Relaxed structures: BaMg4In8

One point defect at a time was put into BaMg4In8: Mg vacancy; Mg interstitial; H interstitial. The perfect cell has 26 atoms. Its lattice was held, and the atoms relaxed.

BaMg4In8 (C2/m), relaxed in r2SCAN:
{"group": "C2/m", "cell": {"a": 12.075, "b": 10.335, "c": 6.244, "beta": 121.14}, "sites": [["Ba", "2a", 0, 0, 0], ["In", "4g", 0, 0.3495, 0], ["In", "4h", 0, 0.2241, 0.5], ["In", "4i", 0.1513, 0.5, 0.6501], ["In", "4i", 0.2236, 0, 0.7258], ["Mg", "4e", 0.25, 0.25, 0], ["Mg", "4f", 0.25, 0.25, 0.5]]}

A neutral Mg vacancy in BaMg4In8 (C2/m), 26-atom cell, relaxed in r2SCAN:
25
Lattice="-5.1676 -5.1676 -3.122 5.1676 -5.1676 -3.122 -5.1676 -5.1676 9.3661" pbc="T T T"
In 0.104 -7.96 -3.239
In -2.306 -10.316 -3.114
In -1.574 -5.153 -3.094
Mg -2.528 -7.738 -1.567
Mg 2.584 -2.584 -1.561
In -2.798 -5.065 -0.105
In -3.596 -10.346 0.015
In -5.146 -7.482 -0.024
In 0.027 -6.757 -0.007
In 0.001 -3.605 -0.029
Ba 0 0 0
Mg -2.551 -2.554 1.494
Mg -2.616 -12.949 1.628
Mg -2.584 -7.751 1.561
In -5.194 -8.746 3.129
In -0.022 -8.02 3.146
Ba -5.168 -5.168 3.122
In -1.571 -5.157 3.107
In -5.169 -11.897 3.151
In -2.37 -10.438 3.227
Mg -2.639 -7.765 4.689
Mg -2.584 -2.584 4.683
In -3.593 -10.35 6.216
In -2.862 -5.187 6.236
In -5.271 -7.542 6.361

A neutral Mg vacancy in BaMg4In8 (C2/m), 26-atom cell, relaxed in PBEsol:
25
Lattice="-5.1237 -5.1237 -3.1009 5.1237 -5.1237 -3.1009 -5.1237 -5.1237 9.3027" pbc="T T T"
In 0.106 -7.931 -3.227
In -2.235 -10.229 -3.096
In -1.552 -5.103 -3.066
Mg -2.5 -7.683 -1.556
Mg 2.562 -2.562 -1.55
In -2.817 -5.024 -0.115
In -3.579 -10.26 0.019
In -5.099 -7.363 -0.031
In 0.03 -6.688 -0.001
In -0.002 -3.587 -0.028
Ba 0 0 0
Mg -2.525 -2.527 1.471
Mg -2.599 -12.844 1.63
Mg -2.562 -7.686 1.55
In -5.122 -11.784 3.129
In -5.154 -8.683 3.102
In -0.024 -8.009 3.132
Ba -5.124 -5.124 3.101
In -1.545 -5.111 3.082
In -2.307 -10.347 3.216
Mg -2.623 -7.688 4.657
Mg -2.562 -2.562 4.651
In -3.572 -10.268 6.167
In -2.889 -5.142 6.197
In -5.229 -7.44 6.328

A neutral Mg interstitial in BaMg4In8 (C2/m), 26-atom cell, relaxed in r2SCAN (doubtful: the result may have an error that comes from the set-up or the analysis):
27
Lattice="-5.1676 -5.1676 -3.122 5.1676 -5.1676 -3.122 -5.1676 -5.1676 9.3661" pbc="T T T"
In -2.278 -10.146 -2.944
In -0.088 -7.858 -2.941
In -1.811 -4.911 -2.514
In 1.638 -4.912 -2.519
Mg -2.704 -7.624 -1.462
Mg 2.529 -7.623 -1.462
Ba -0.087 -10.148 0.041
In -5.255 -7.26 -0.037
In -0.087 -6.537 0.011
In -0.088 -3.443 0.03
In -3.709 -10.244 0.066
In -3.066 -4.978 0.18
Mg -2.604 -7.585 1.57
Mg 2.43 -7.585 1.57
In -5.254 -11.965 2.484
In -5.254 -8.467 2.704
In -2.428 -10.269 2.999
In -0.087 -8.161 3.042
Ba -5.254 -15.393 3.18
In -1.633 -5.077 3.188
Mg -5.259 -10.381 4.71
Mg -7.637 -7.829 4.68
Mg -2.872 -7.828 4.679
Mg -7.686 -12.58 4.78
Mg -2.826 -12.578 4.78
In -2.914 -5.102 6.121
In -5.255 -7.283 6.414

A neutral Mg interstitial in BaMg4In8 (C2/m), 26-atom cell, relaxed in PBEsol (doubtful: the result may have an error that comes from the set-up or the analysis):
27
Lattice="-5.1237 -5.1237 -3.1009 5.1237 -5.1237 -3.1009 -5.1237 -5.1237 9.3027" pbc="T T T"
Ba -0.086 -10.13 -6.131
In -2.215 -10.058 -2.918
In -0.087 -7.795 -2.924
In -1.783 -4.858 -2.473
In 1.61 -4.859 -2.476
Mg -2.673 -7.555 -1.449
Mg 2.5 -7.555 -1.449
In -3.682 -10.161 0.034
Ba -0.087 -10.066 0.036
In -5.21 -7.181 -0.046
In -0.087 -6.472 0.038
In -0.087 -3.413 0.055
In -3.083 -4.935 0.184
Mg -2.575 -7.527 1.555
Mg 2.402 -7.527 1.555
In -5.21 -11.857 2.447
In -5.21 -8.407 2.663
In -2.405 -10.19 2.96
In -0.087 -8.15 3.026
In -1.615 -5.037 3.135
Mg -7.565 -7.779 4.648
Mg -2.855 -7.778 4.648
Mg -5.212 -10.291 4.679
Mg -7.627 -12.457 4.759
Mg -2.795 -12.456 4.759
In -2.892 -5.066 6.061
In -5.211 -7.177 6.375

A neutral H interstitial in BaMg4In8 (C2/m), 26-atom cell, relaxed in r2SCAN:
27
Lattice="-5.1676 -5.1676 -3.122 5.1676 -5.1676 -3.122 -5.1676 -5.1676 9.3661" pbc="T T T"
In -2.244 -10.268 -3.144
In 0.052 -8.014 -3.12
In -1.4 -5.194 -3.138
Mg -2.573 -12.843 -1.577
Mg -2.551 -7.7 -1.57
Mg 2.627 -7.701 -1.57
In -3.612 -10.267 -0.015
Ba -0.008 -10.258 0
In -5.139 -7.395 -0.027
In 0.055 -6.673 -0.017
In -2.783 -5.111 -0.021
In 0.034 -3.547 -0.029
Mg -2.57 -7.679 1.549
Mg -2.575 -12.835 1.551
Ba -5.071 -15.404 3.101
In -5.244 -11.719 3.106
In -2.355 -10.247 3.11
In -5.189 -8.648 3.118
In 0.004 -7.937 3.123
In -1.56 -5.084 3.123
Mg -7.715 -12.858 4.67
Mg -2.544 -12.85 4.662
Mg -2.578 -7.677 4.665
In -3.5 -10.302 6.242
H -8.435 -8.488 6.231
In -5.129 -7.448 6.225
In -2.896 -5.096 6.226

A neutral H interstitial in BaMg4In8 (C2/m), 26-atom cell, relaxed in PBEsol:
27
Lattice="-5.1237 -5.1237 -3.1009 5.1237 -5.1237 -3.1009 -5.1237 -5.1237 9.3027" pbc="T T T"
In -2.197 -10.18 -3.123
In 0.046 -7.964 -3.101
Mg -2.549 -12.74 -1.571
Mg -2.527 -7.636 -1.559
Mg 2.599 -7.636 -1.556
In -3.587 -10.18 -0.012
Ba -0.002 -10.175 -0.009
In -5.093 -7.293 -0.029
In 0.047 -6.607 -0.015
In -2.812 -5.065 -0.021
In 0.033 -3.531 -0.019
Mg -2.532 -12.722 1.522
Mg -2.542 -7.617 1.537
Ba -5.043 -15.282 3.088
H -3.287 -13.522 3.087
In -5.176 -11.636 3.089
In -2.262 -10.165 3.091
In -5.124 -8.599 3.085
In 0.011 -7.921 3.104
In -1.53 -5.047 3.097
Mg -7.657 -12.75 4.64
Mg -2.511 -12.732 4.649
Mg -2.555 -7.612 4.634
In -6.533 -10.246 6.184
In -3.495 -10.207 6.198
In -5.09 -7.337 6.18
In -2.896 -5.055 6.188
